KAg3Cl2F4 (Cmmm)

This crystal was derived from KAg3Cl6 (Cmmm) by replacing 66.7% of the Cl by F in an ordered pattern.

Method
The geometry is from r2SCAN (VASP, 520 eV cutoff) under symmetry constraints. Values from PBEsol (VASP) follow a separate relaxation.

Computing times, on virtual CPUs of a shared Intel Xeon server
Method | k-points | One run
r2SCAN (VASP) | 4×4×7 | not given
r2SCAN (GPAW) | 4×4×7 | 14 min on 8 CPUs
PBEsol (VASP) | 4×4×7 | not given
HLE17 (VASP) | 4×4×7 | not given
One run is the wall time to compute the 10-atom cell from scratch, at fixed geometry with those k-points, plus any analysis of its bands, orbitals and charges, which differs between methods.

A machine-learned potential finds that this structure, once disturbed, distorts and gains at least 48 meV per atom. Relaxed with r2SCAN (GPAW) in place of r2SCAN (VASP), this cell has proportions that differ by 6%, so its geometry is uncertain.

Structure
The crystal is orthorhombic (Cmmm). Its primitive cell in POSCAR format:
KAg3Cl2F4
1.0
4.452 -6.0127 0
4.452 6.0127 0
0 0 3.6715
Cl F K Ag
2 4 1 3
Direct
0.8122 0.1878 0.5
0.1878 0.8122 0.5
0.7899 0.5547 0
0.2101 0.4453 0
0.5547 0.7899 0
0.4453 0.2101 0
0 0 0
0.5 0.5 0
0 0.5 0.5
0.5 0 0.5

Properties
Property | Method and value
Formation energy (eV/atom) | r2SCAN gives −1.315, PBEsol gives −1.137
Volume per atom (Å³) | r2SCAN gives 19.66, PBEsol gives 19.80

It has no band gap in r2SCAN. In GPAW, r2SCAN gives a volume per atom of 20.45 Å³. The machine-learned potential PET-MAD-S 1.6 has no result, as it relaxes the crystal to another structure.